Relaxed structures: Sc3In2AlN6

In Sc3In2AlN6, one Sc atom in 12 (site 2 of 3) was replaced by Ti or Zr. All runs used one cell of 48 atoms, in which the atoms and the lattice relaxed.

Sc3In2AlN6 (Pmm2), relaxed in r2SCAN:
{"group": "Pmm2", "cell": {"a": 3.164, "b": 4.521, "c": 9.505}, "sites": [["Al", "1d", 0.5, 0.5, 0.8309], ["In", "1a", 0, 0, 0.3379], ["In", "1d", 0.5, 0.5, 0.1599], ["N", "1b", 0, 0.5, 0.3377], ["N", "1b", 0, 0.5, 0.677], ["N", "1b", 0, 0.5, 0.9743], ["N", "1c", 0.5, 0, 0.1611], ["N", "1c", 0.5, 0, 0.5126], ["N", "1c", 0.5, 0, 0.8343], ["Sc", "1a", 0, 0, 0.6738], ["Sc", "1a", 0, 0, 0.9925], ["Sc", "1d", 0.5, 0.5, 0.5081]]}

Sc3In2AlN6 (Pmm2), relaxed in PBEsol:
{"group": "Pmm2", "cell": {"a": 3.154, "b": 4.502, "c": 9.465}, "sites": [["Al", "1d", 0.5, 0.5, 0.8303], ["In", "1a", 0, 0, 0.3386], ["In", "1d", 0.5, 0.5, 0.1595], ["N", "1b", 0, 0.5, 0.3382], ["N", "1b", 0, 0.5, 0.6756], ["N", "1b", 0, 0.5, 0.9734], ["N", "1c", 0.5, 0, 0.1608], ["N", "1c", 0.5, 0, 0.5143], ["N", "1c", 0.5, 0, 0.8345], ["Sc", "1a", 0, 0, 0.6737], ["Sc", "1a", 0, 0, 0.9927], ["Sc", "1d", 0.5, 0.5, 0.5084]]}

Sc3In2AlN6 (Pmm2), relaxed in r2SCAN+D3(BJ):
{"group": "Pmm2", "cell": {"a": 3.153, "b": 4.502, "c": 9.471}, "sites": [["Al", "1c", 0.5, 0, 0.8307], ["In", "1b", 0, 0.5, 0.338], ["In", "1c", 0.5, 0, 0.1596], ["N", "1a", 0, 0, 0.3377], ["N", "1a", 0, 0, 0.6771], ["N", "1a", 0, 0, 0.9743], ["N", "1d", 0.5, 0.5, 0.1611], ["N", "1d", 0.5, 0.5, 0.5127], ["N", "1d", 0.5, 0.5, 0.8343], ["Sc", "1b", 0, 0.5, 0.6738], ["Sc", "1b", 0, 0.5, 0.9927], ["Sc", "1c", 0.5, 0, 0.508]]}

Ti substituting for Sc (site 2 of 3) in Sc3In2AlN6 (Pmm2), 1 in 12, spin-polarized, relaxed in r2SCAN:
{"group": "Fmm2", "cell": {"a": 9.001, "b": 12.609, "c": 19.023}, "sites": [["Al", "16e", 0.2487, 0.1251, 0.5847], ["In", "4a", 0, 0, 0.3314], ["In", "4a", 0, 0, 0.8314], ["In", "8c", 0, 0.2495, 0.8312], ["In", "16e", 0.2499, 0.1249, 0.9202], ["N", "8b", 0.25, 0.25, 0.0133], ["N", "8b", 0.25, 0.25, 0.1609], ["N", "8b", 0.25, 0.25, 0.3306], ["N", "8c", 0, 0.1208, 0.2415], ["N", "8c", 0, 0.1223, 0.0849], ["N", "8c", 0, 0.1246, 0.5834], ["N", "8c", 0, 0.125, 0.7436], ["N", "8c", 0, 0.1251, 0.9198], ["N", "8c", 0, 0.126, 0.4194], ["N", "8d", 0.2432, 0, 0.1601], ["N", "8d", 0.2495, 0, 0.5127], ["N", "8d", 0.2498, 0, 0.3311], ["Sc", "4a", 0, 0, 0.0054], ["Sc", "4a", 0, 0, 0.504], ["Sc", "4a", 0, 0, 0.6632], ["Sc", "8c", 0, 0.2486, 0.1633], ["Sc", "8c", 0, 0.249, 0.0047], ["Sc", "16e", 0.2488, 0.1248, 0.2456], ["Ti", "4a", 0, 0, 0.1615]]}

Ti substituting for Sc (site 2 of 3) in Sc3In2AlN6 (Pmm2), 1 in 12, spin-polarized, relaxed in PBEsol:
{"group": "Fmm2", "cell": {"a": 8.962, "b": 12.559, "c": 18.955}, "sites": [["Al", "16e", 0.2488, 0.1249, 0.585], ["In", "4a", 0, 0, 0.3314], ["In", "4a", 0, 0, 0.8311], ["In", "8c", 0, 0.2495, 0.8309], ["In", "16e", 0.2499, 0.125, 0.9203], ["N", "8b", 0.25, 0.25, 0.0137], ["N", "8b", 0.25, 0.25, 0.1614], ["N", "8b", 0.25, 0.25, 0.3303], ["N", "8c", 0, 0.1201, 0.2403], ["N", "8c", 0, 0.1213, 0.0854], ["N", "8c", 0, 0.1249, 0.5833], ["N", "8c", 0, 0.1251, 0.7431], ["N", "8c", 0, 0.1251, 0.9202], ["N", "8c", 0, 0.1261, 0.4197], ["N", "8d", 0.2433, 0, 0.1606], ["N", "8d", 0.2495, 0, 0.3305], ["N", "8d", 0.2496, 0, 0.5132], ["Sc", "4a", 0, 0, 0.0051], ["Sc", "4a", 0, 0, 0.5041], ["Sc", "4a", 0, 0, 0.6632], ["Sc", "8c", 0, 0.2491, 0.1634], ["Sc", "8c", 0, 0.2492, 0.0048], ["Sc", "16e", 0.2489, 0.1247, 0.2451], ["Ti", "4a", 0, 0, 0.1623]]}

Ti substituting for Sc (site 2 of 3) in Sc3In2AlN6 (Pmm2), 1 in 12, spin-polarized, relaxed in r2SCAN+D3(BJ):
{"group": "Fmm2", "cell": {"a": 8.964, "b": 12.562, "c": 18.957}, "sites": [["Al", "16e", 0.2486, 0.1251, 0.5848], ["In", "4a", 0, 0, 0.3314], ["In", "4a", 0, 0, 0.8313], ["In", "8c", 0, 0.2496, 0.8311], ["In", "16e", 0.2499, 0.1249, 0.9203], ["N", "8b", 0.25, 0.25, 0.0133], ["N", "8b", 0.25, 0.25, 0.1609], ["N", "8b", 0.25, 0.25, 0.3307], ["N", "8c", 0, 0.1208, 0.2416], ["N", "8c", 0, 0.1223, 0.0849], ["N", "8c", 0, 0.1247, 0.5834], ["N", "8c", 0, 0.125, 0.7436], ["N", "8c", 0, 0.1251, 0.9198], ["N", "8c", 0, 0.1259, 0.4195], ["N", "8d", 0.2433, 0, 0.1601], ["N", "8d", 0.2495, 0, 0.5128], ["N", "8d", 0.2498, 0, 0.3309], ["Sc", "4a", 0, 0, 0.0053], ["Sc", "4a", 0, 0, 0.5039], ["Sc", "4a", 0, 0, 0.6632], ["Sc", "8c", 0, 0.2486, 0.1633], ["Sc", "8c", 0, 0.249, 0.0047], ["Sc", "16e", 0.2488, 0.1247, 0.2456], ["Ti", "4a", 0, 0, 0.1614]]}

Zr substituting for Sc (site 2 of 3) in Sc3In2AlN6 (Pmm2), 1 in 12, relaxed in r2SCAN:
{"group": "Fmm2", "cell": {"a": 9.039, "b": 12.66, "c": 19.085}, "sites": [["Al", "16e", 0.2449, 0.1263, 0.584], ["In", "4a", 0, 0, 0.3326], ["In", "4a", 0, 0, 0.8314], ["In", "8c", 0, 0.25, 0.3316], ["In", "16e", 0.2499, 0.1249, 0.42], ["N", "8b", 0.25, 0.25, 0.0127], ["N", "8b", 0.25, 0.25, 0.1605], ["N", "8b", 0.25, 0.25, 0.3312], ["N", "8c", 0, 0.1243, 0.244], ["N", "8c", 0, 0.1244, 0.083], ["N", "8c", 0, 0.125, 0.9195], ["N", "8c", 0, 0.1251, 0.7444], ["N", "8c", 0, 0.1252, 0.583], ["N", "8c", 0, 0.1255, 0.4195], ["N", "8d", 0.2491, 0, 0.5128], ["N", "8d", 0.2496, 0, 0.1607], ["N", "8d", 0.2497, 0, 0.3313], ["Sc", "4a", 0, 0, 0.0028], ["Sc", "4a", 0, 0, 0.504], ["Sc", "4a", 0, 0, 0.6634], ["Sc", "8c", 0, 0.2493, 0.004], ["Sc", "8c", 0, 0.2495, 0.6631], ["Sc", "16e", 0.2481, 0.1258, 0.7463], ["Zr", "4a", 0, 0, 0.1624]]}

Zr substituting for Sc (site 2 of 3) in Sc3In2AlN6 (Pmm2), 1 in 12, relaxed in PBEsol:
{"group": "Fmm2", "cell": {"a": 9.002, "b": 12.618, "c": 19.007}, "sites": [["Al", "16e", 0.2455, 0.1262, 0.5844], ["In", "4a", 0, 0, 0.3323], ["In", "4a", 0, 0, 0.831], ["In", "8c", 0, 0.25, 0.8313], ["In", "16e", 0.2499, 0.1249, 0.4202], ["N", "8b", 0.25, 0.25, 0.013], ["N", "8b", 0.25, 0.25, 0.1611], ["N", "8b", 0.25, 0.25, 0.3309], ["N", "8c", 0, 0.1244, 0.2433], ["N", "8c", 0, 0.1246, 0.0829], ["N", "8c", 0, 0.125, 0.9197], ["N", "8c", 0, 0.1251, 0.7435], ["N", "8c", 0, 0.1251, 0.583], ["N", "8c", 0, 0.1254, 0.4197], ["N", "8d", 0.2493, 0, 0.5132], ["N", "8d", 0.2495, 0, 0.1612], ["N", "8d", 0.2497, 0, 0.331], ["Sc", "4a", 0, 0, 0.0027], ["Sc", "4a", 0, 0, 0.504], ["Sc", "4a", 0, 0, 0.6633], ["Sc", "8c", 0, 0.2495, 0.663], ["Sc", "8c", 0, 0.2495, 0.0039], ["Sc", "16e", 0.2481, 0.1258, 0.7462], ["Zr", "4a", 0, 0, 0.1624]]}

Zr substituting for Sc (site 2 of 3) in Sc3In2AlN6 (Pmm2), 1 in 12, relaxed in r2SCAN+D3(BJ):
{"group": "Fmm2", "cell": {"a": 9.004, "b": 12.615, "c": 19.012}, "sites": [["Al", "16e", 0.2451, 0.1263, 0.5841], ["In", "4a", 0, 0, 0.3325], ["In", "4a", 0, 0, 0.8313], ["In", "8c", 0, 0.25, 0.3315], ["In", "16e", 0.2499, 0.1249, 0.4201], ["N", "8b", 0.25, 0.25, 0.0127], ["N", "8b", 0.25, 0.25, 0.1605], ["N", "8b", 0.25, 0.25, 0.3313], ["N", "8c", 0, 0.1244, 0.2441], ["N", "8c", 0, 0.1245, 0.0829], ["N", "8c", 0, 0.125, 0.9195], ["N", "8c", 0, 0.1251, 0.7444], ["N", "8c", 0, 0.1251, 0.583], ["N", "8c", 0, 0.1254, 0.4195], ["N", "8d", 0.2492, 0, 0.5128], ["N", "8d", 0.2496, 0, 0.1607], ["N", "8d", 0.2497, 0, 0.3313], ["Sc", "4a", 0, 0, 0.0027], ["Sc", "4a", 0, 0, 0.5039], ["Sc", "4a", 0, 0, 0.6634], ["Sc", "8c", 0, 0.2494, 0.0038], ["Sc", "8c", 0, 0.2495, 0.6631], ["Sc", "16e", 0.2481, 0.1258, 0.7463], ["Zr", "4a", 0, 0, 0.1624]]}
